Relaxed structures: ReMoS2Te2

Biaxial strain was applied to ReMoS2Te2 in the (0001) plane. Positive strain is tensile. The atoms and the rest of the lattice relaxed, so that the only stress is the imposed one.

ReMoS2Te2 (P3m1), relaxed in PBE+D3(BJ) (GPAW):
{"group": "P3m1", "cell": {"a": 3.277, "c": 12.829}, "sites": [["Mo", "1a", 0, 0, 0.2625], ["Re", "1c", "2/3", "1/3", 0.7649], ["S", "1a", 0, 0, 0.8751], ["S", "1c", "2/3", "1/3", 0.3786], ["Te", "1a", 0, 0, 0.6071], ["Te", "1c", "2/3", "1/3", 0.1118]]}

ReMoS2Te2 (P3m1), relaxed in optB88-vdW (VASP):
{"group": "P3m1", "cell": {"a": 3.357, "c": 13.256}, "sites": [["Mo", "1a", 0, 0, 0.2622], ["Re", "1c", "2/3", "1/3", 0.7643], ["S", "1a", 0, 0, 0.8699], ["S", "1c", "2/3", "1/3", 0.3741], ["Te", "1a", 0, 0, 0.6128], ["Te", "1c", "2/3", "1/3", 0.1167]]}

ReMoS2Te2 (P3m1), -2% biaxial strain in the (0001) plane, relaxed in PBE+D3(BJ) (GPAW):
{"group": "P3m1", "cell": {"a": 3.212, "c": 13.002}, "sites": [["Mo", "1a", 0, 0, 0.2621], ["Re", "1c", "2/3", "1/3", 0.7655], ["S", "1a", 0, 0, 0.8771], ["S", "1c", "2/3", "1/3", 0.3784], ["Te", "1a", 0, 0, 0.6057], ["Te", "1c", "2/3", "1/3", 0.1112]]}

ReMoS2Te2 (P3m1), -2% biaxial strain in the (0001) plane, relaxed in optB88-vdW (VASP):
{"group": "P3m1", "cell": {"a": 3.29, "c": 13.462}, "sites": [["Mo", "1a", 0, 0, 0.2617], ["Re", "1c", "2/3", "1/3", 0.7651], ["S", "1a", 0, 0, 0.8717], ["S", "1c", "2/3", "1/3", 0.3736], ["Te", "1a", 0, 0, 0.6116], ["Te", "1c", "2/3", "1/3", 0.1163]]}

ReMoS2Te2 (P3m1), -1% biaxial strain in the (0001) plane, relaxed in PBE+D3(BJ) (GPAW):
{"group": "P3m1", "cell": {"a": 3.245, "c": 12.908}, "sites": [["Mo", "1a", 0, 0, 0.2625], ["Re", "1c", "2/3", "1/3", 0.7651], ["S", "1a", 0, 0, 0.876], ["S", "1c", "2/3", "1/3", 0.3787], ["Te", "1a", 0, 0, 0.6062], ["Te", "1c", "2/3", "1/3", 0.1116]]}

ReMoS2Te2 (P3m1), -1% biaxial strain in the (0001) plane, relaxed in optB88-vdW (VASP):
{"group": "P3m1", "cell": {"a": 3.323, "c": 13.356}, "sites": [["Mo", "1a", 0, 0, 0.2619], ["Re", "1c", "2/3", "1/3", 0.7647], ["S", "1a", 0, 0, 0.8709], ["S", "1c", "2/3", "1/3", 0.3739], ["Te", "1a", 0, 0, 0.6122], ["Te", "1c", "2/3", "1/3", 0.1164]]}

ReMoS2Te2 (P3m1), +1% biaxial strain in the (0001) plane, relaxed in PBE+D3(BJ) (GPAW):
{"group": "P3m1", "cell": {"a": 3.31, "c": 12.742}, "sites": [["Mo", "1a", 0, 0, 0.2628], ["Re", "1c", "2/3", "1/3", 0.7645], ["S", "1a", 0, 0, 0.8741], ["S", "1c", "2/3", "1/3", 0.3788], ["Te", "1a", 0, 0, 0.6077], ["Te", "1c", "2/3", "1/3", 0.1121]]}

ReMoS2Te2 (P3m1), +1% biaxial strain in the (0001) plane, relaxed in optB88-vdW (VASP):
{"group": "P3m1", "cell": {"a": 3.39, "c": 13.149}, "sites": [["Mo", "1a", 0, 0, 0.2623], ["Re", "1c", "2/3", "1/3", 0.7638], ["S", "1a", 0, 0, 0.8691], ["S", "1c", "2/3", "1/3", 0.3743], ["Te", "1a", 0, 0, 0.6138], ["Te", "1c", "2/3", "1/3", 0.1166]]}

ReMoS2Te2 (P3m1), +2% biaxial strain in the (0001) plane, relaxed in PBE+D3(BJ) (GPAW):
{"group": "P3m1", "cell": {"a": 3.343, "c": 12.656}, "sites": [["Mo", "1a", 0, 0, 0.263], ["Re", "1c", "2/3", "1/3", 0.7641], ["S", "1a", 0, 0, 0.8731], ["S", "1c", "2/3", "1/3", 0.3789], ["Te", "1a", 0, 0, 0.6085], ["Te", "1c", "2/3", "1/3", 0.1124]]}

ReMoS2Te2 (P3m1), +2% biaxial strain in the (0001) plane, relaxed in optB88-vdW (VASP):
{"group": "P3m1", "cell": {"a": 3.424, "c": 13.029}, "sites": [["Mo", "1a", 0, 0, 0.2626], ["Re", "1c", "2/3", "1/3", 0.7629], ["S", "1a", 0, 0, 0.8678], ["S", "1c", "2/3", "1/3", 0.3749], ["Te", "1a", 0, 0, 0.6152], ["Te", "1c", "2/3", "1/3", 0.1166]]}

ReMoS2Te2 (P3m1), +2% biaxial strain in the (0001) plane, other dimensions held, relaxed in PBE+D3(BJ) (GPAW):
{"group": "P3m1", "cell": {"a": 3.343, "c": 12.829}, "sites": [["Mo", "1a", 0, 0, 0.2631], ["Re", "1c", "2/3", "1/3", 0.7638], ["S", "1a", 0, 0, 0.8715], ["S", "1c", "2/3", "1/3", 0.3776], ["Te", "1a", 0, 0, 0.6097], ["Te", "1c", "2/3", "1/3", 0.1143]]}

ReMoS2Te2 (P3m1), +2% biaxial strain in the (0001) plane, other dimensions held, relaxed in optB88-vdW (VASP):
{"group": "P3m1", "cell": {"a": 3.424, "c": 13.254}, "sites": [["Mo", "1a", 0, 0, 0.2626], ["Re", "1c", "2/3", "1/3", 0.7626], ["S", "1a", 0, 0, 0.8659], ["S", "1c", "2/3", "1/3", 0.3732], ["Te", "1a", 0, 0, 0.6167], ["Te", "1c", "2/3", "1/3", 0.1189]]}
